Crystal record: AuNi2 (Immm)

AuNi2 was built from PtNi2 (Immm; itself made from Ni by substitution) by replacing Pt by Au.

Structure relaxed by PBEsol in the program VASP. Relaxed separately: the machine-learned potential MACE-MPA-0.

Computing times, on virtual CPUs of a shared server
Method | k-points | One run
PBEsol (VASP) | 15×15×15 | 3.9 min on 1 CPU
r2SCAN+rVV10 (VASP) | 15×15×15 | 20 min on 6 CPUs
MACE-MPA-0 | n/a | under 1 s on 1 CPU
One run is the wall time to compute the 3-atom cell from scratch, at fixed geometry with those k-points, plus any analysis of its bands, orbitals and charges, which differs between methods.

The plasma energy is the unscreened one, from the bands' slopes on the Fermi surface, which was sampled on a fine grid of its own, and not on the k-mesh. It is not the plasmon's energy, which is shifted by transitions between bands. Among metals that have been measured, Drude fits to optical data mostly come within 10% of such values for simple and noble metals. They are up to about 40% lower for transition metals and their compounds, and lower still for strongly correlated ones. The mean over directions is a root mean square. Spin-orbit coupling can matter with Au: in tests on metals with 5d elements, it lowered the plasma energy by 5% typically and 17% at most. Bulk AuNi2 was computed with parallel spins. At its relaxed geometry under PBEsol, the lower of two antiparallel starts ends within 15 meV per magnetic atom, so the true order is left open.

data_AuNi2
_symmetry_space_group_name_H-M 'Immm'
_symmetry_Int_Tables_number 71
_cell_length_a 2.709
_cell_length_b 3.425
_cell_length_c 8.162
_cell_angle_alpha 90
_cell_angle_beta 90
_cell_angle_gamma 90
loop_
_atom_site_label
_atom_site_fract_x
_atom_site_fract_y
_atom_site_fract_z
Ni1 0 0 0.3214
Au1 0 0 0

Formation energy (eV/atom): PBEsol gives 0.096, MACE-MPA-0 gives 0.113
Spin moment per atom (μB): PBEsol gives 0.32
Volume per atom (Å³): PBEsol gives 12.62, MACE-MPA-0 gives 13.33
Drude plasma energy (mean over directions), in eV: PBEsol gives 5.59

It has no band gap in PBEsol, and the states at the Fermi level are mainly Ni d.

At 0 K, PBEsol finds no imaginary vibration at the zone centre. In PBEsol it is unstable against its elements.